Computed properties of Cu2AlGaI8 (C2)

This crystal was modelled from CuGaI4 (I-4) by replacing 50% of the Ga by Al in an ordered pattern.

HSE06: hybrid DFT (our DFT code), gave the structure
r2SCAN: meta-GGA DFT (our DFT code), relaxed for itself
PET-MAD-S 1.6: machine-learned potential, relaxed for itself

Computing times, on virtual CPUs of a shared AMD EPYC server
Method | k-points | One run
HSE06 (our DFT code) | 3×3×3 | 2.9 min on 4 CPUs
r2SCAN (our DFT code) | 4×4×3 | 2.8 min on 2 CPUs
rSCAN (VASP) | 4×4×3 | not given
Hartree-Fock (our DFT code) | 2×2×2 | 2.9 min on 2 CPUs
PET-MAD-S 1.6 | n/a | under 1 s on 1 CPU
One run is the wall time to compute the 12-atom cell from scratch, at fixed geometry with those k-points, plus any analysis of its bands, orbitals and charges, which differs between methods. Semilocal runs correct the energies, forces and stresses of HSE06 (our DFT code) and Hartree-Fock (our DFT code) for a coarse k-mesh, and a single run's time leaves them out.

Spin-orbit coupling is left out of the properties listed below, though the crystal holds I. The formation energy's elemental references include the I2 molecule.

The crystal is monoclinic (C2). Its primitive cell in POSCAR format:
Cu2AlGaI8
1.0
-3.268 3.2681 -5.6639
3.268 -3.2681 -5.6639
-6.5381 -6.5383 0
Cu Al Ga I
2 1 1 8
Direct
0.9987 0.0013 0.0008
0.5013 0.4987 0.4992
0.4998 0.9998 0.75
0.0003 0.5003 0.25
0.3654 0.883 0.9794
0.8654 0.3806 0.4808
0.855 0.8963 0.7586
0.3581 0.3961 0.2579
0.383 0.8654 0.5206
0.8806 0.3654 0.0192
0.3963 0.355 0.7414
0.8961 0.8581 0.2421

At 0 K, HSE06 finds no imaginary vibration at the zone centre.

Band gap (eV): HSE06 gives 3.23, r2SCAN gives 2.09
Formation energy (eV/atom): HSE06 gives −0.705, r2SCAN gives −0.706, PET-MAD-S 1.6 gives −0.700
Volume per atom (Å³): HSE06 gives 40.34, r2SCAN gives 37.88, PET-MAD-S 1.6 gives 36.99
Bulk modulus (GPa): PET-MAD-S 1.6 gives 11
Shear modulus (GPa): PET-MAD-S 1.6 gives 8
Debye temperature from elasticity (K): PET-MAD-S 1.6 gives 128

Hartree-Fock typically makes a semiconductor's gap 5.9 eV too wide. Hartree-Fock in our DFT code disagrees on the band gap, giving 9.99 eV.